Relaxed structures: FeNiN

One point defect at a time was put into FeNiN: Fe-on-N antisite; Ni vacancy; Fe-on-Ni antisite. The perfect cell has 24 atoms. Its lattice was held, and the atoms relaxed.

FeNiN (P4/mmm), spin-polarized, relaxed in PBE (VASP):
{"group": "P4/mmm", "cell": {"a": 2.794, "c": 3.729}, "sites": [["Fe", "1c", 0.5, 0.5, 0], ["N", "1a", 0, 0, 0], ["Ni", "1b", 0, 0, 0.5]]}

A neutral Ni vacancy in FeNiN (P4/mmm), 24-atom cell, spin-polarized, relaxed in PBE (VASP):
{"group": "I4/mmm", "cell": {"a": 7.903, "c": 7.459}, "sites": [["Fe", "16n", 0, 0.2445, 0.2595], ["N", "4d", 0, 0.5, 0.25], ["N", "4e", 0, 0, 0.2494], ["N", "8f", 0.25, 0.25, 0.25], ["Ni", "2a", 0, 0, 0], ["Ni", "4c", 0, 0.5, 0], ["Ni", "8h", 0.243, 0.243, 0]]}

A neutral Fe-on-Ni antisite in FeNiN (P4/mmm), 24-atom cell, spin-polarized, relaxed in PBE (VASP):
{"group": "I4/mmm", "cell": {"a": 7.903, "c": 7.459}, "sites": [["Fe", "2b", 0, 0, 0.5], ["Fe", "16n", 0, 0.2503, 0.2491], ["N", "4d", 0, 0.5, 0.25], ["N", "4e", 0, 0, 0.2493], ["N", "8f", 0.25, 0.25, 0.25], ["Ni", "2a", 0, 0, 0], ["Ni", "4c", 0, 0.5, 0], ["Ni", "8h", 0.2471, 0.2471, 0.5]]}
